Relaxed structures: SnO2

In SnO2, one Sn atom in 8 was replaced by Te or Ta. All runs used one cell of 24 atoms, in which the atoms and the lattice relaxed.

SnO2 (P42/mnm), relaxed in LDA (VASP):
{"group": "P4_2/mnm", "cell": {"a": 4.74, "c": 3.203}, "sites": [["O", "4g", 0.1939, 0.1939, 0.5], ["Sn", "2a", 0, 0, 0]]}

Te substituting for Sn in SnO2 (P42/mnm), 1 in 8, relaxed in LDA (VASP):
{"group": "Immm", "cell": {"a": 6.737, "b": 6.756, "c": 12.933}, "sites": [["O", "4g", 0, 0.3112, 0], ["O", "4h", 0, 0.3077, 0.5], ["O", "8l", 0, 0.3057, 0.2496], ["O", "8m", 0.1939, 0, 0.3764], ["O", "8m", 0.1956, 0, 0.1303], ["Sn", "2c", 0, 0, 0.5], ["Sn", "4i", 0, 0, 0.2534], ["Sn", "4j", 0, 0.5, 0.1261], ["Sn", "4j", 0, 0.5, 0.3741], ["Te", "2a", 0, 0, 0]]}

Te substituting for Sn in SnO2 (P42/mnm), 1 in 8, relaxed in HSE06 (our DFT code):
{"group": "Immm", "cell": {"a": 6.761, "b": 6.783, "c": 12.881}, "sites": [["O", "4g", 0, 0.3119, 0], ["O", "4h", 0, 0.3079, 0.5], ["O", "8l", 0, 0.3058, 0.2495], ["O", "8m", 0.1936, 0, 0.3764], ["O", "8m", 0.1963, 0, 0.131], ["Sn", "2c", 0, 0, 0.5], ["Sn", "4i", 0, 0, 0.2533], ["Sn", "4j", 0, 0.5, 0.1261], ["Sn", "4j", 0, 0.5, 0.3739], ["Te", "2a", 0, 0, 0]]}

Ta substituting for Sn in SnO2 (P42/mnm), 1 in 8, relaxed in r2SCAN (our DFT code):
{"group": "Immm", "cell": {"a": 6.743, "b": 6.753, "c": 12.878}, "sites": [["O", "4e", 0.1995, 0.5, 0.5], ["O", "4f", 0.1945, 0.5, 0], ["O", "8l", 0, 0.1897, 0.1201], ["O", "8l", 0, 0.1959, 0.3757], ["O", "8m", 0.1942, 0.5, 0.2494], ["Sn", "2c", 0, 0, 0.5], ["Sn", "4i", 0, 0, 0.2511], ["Sn", "4j", 0, 0.5, 0.1242], ["Sn", "4j", 0, 0.5, 0.3745], ["Ta", "2a", 0, 0, 0]]}

Ta substituting for Sn in SnO2 (P42/mnm), 1 in 8, relaxed in PBEsol (our DFT code):
{"group": "Immm", "cell": {"a": 6.756, "b": 6.772, "c": 12.91}, "sites": [["O", "4e", 0.1999, 0.5, 0.5], ["O", "4f", 0.1944, 0.5, 0], ["O", "8l", 0, 0.189, 0.119], ["O", "8l", 0, 0.1957, 0.3757], ["O", "8m", 0.1939, 0.5, 0.2495], ["Sn", "2c", 0, 0, 0.5], ["Sn", "4i", 0, 0, 0.251], ["Sn", "4j", 0, 0.5, 0.1241], ["Sn", "4j", 0, 0.5, 0.3747], ["Ta", "2a", 0, 0, 0]]}

Ta substituting for Sn in SnO2 (P42/mnm), 1 in 8, relaxed in LDA (VASP):
{"group": "Immm", "cell": {"a": 6.714, "b": 6.722, "c": 12.871}, "sites": [["O", "4e", 0.1998, 0.5, 0.5], ["O", "4f", 0.1944, 0.5, 0], ["O", "8l", 0, 0.1892, 0.1194], ["O", "8l", 0, 0.1957, 0.3757], ["O", "8m", 0.194, 0.5, 0.2496], ["Sn", "2c", 0, 0, 0.5], ["Sn", "4i", 0, 0, 0.251], ["Sn", "4j", 0, 0.5, 0.1242], ["Sn", "4j", 0, 0.5, 0.3747], ["Ta", "2a", 0, 0, 0]]}

Ta substituting for Sn in SnO2 (P42/mnm), 1 in 8, relaxed in HSE06 (our DFT code):
{"group": "Immm", "cell": {"a": 6.737, "b": 6.746, "c": 12.835}, "sites": [["O", "4e", 0.1991, 0.5, 0.5], ["O", "4f", 0.1943, 0.5, 0], ["O", "8l", 0, 0.1895, 0.1201], ["O", "8l", 0, 0.1958, 0.3758], ["O", "8m", 0.1939, 0.5, 0.2493], ["Sn", "2c", 0, 0, 0.5], ["Sn", "4i", 0, 0, 0.2513], ["Sn", "4j", 0, 0.5, 0.1241], ["Sn", "4j", 0, 0.5, 0.3744], ["Ta", "2a", 0, 0, 0]]}
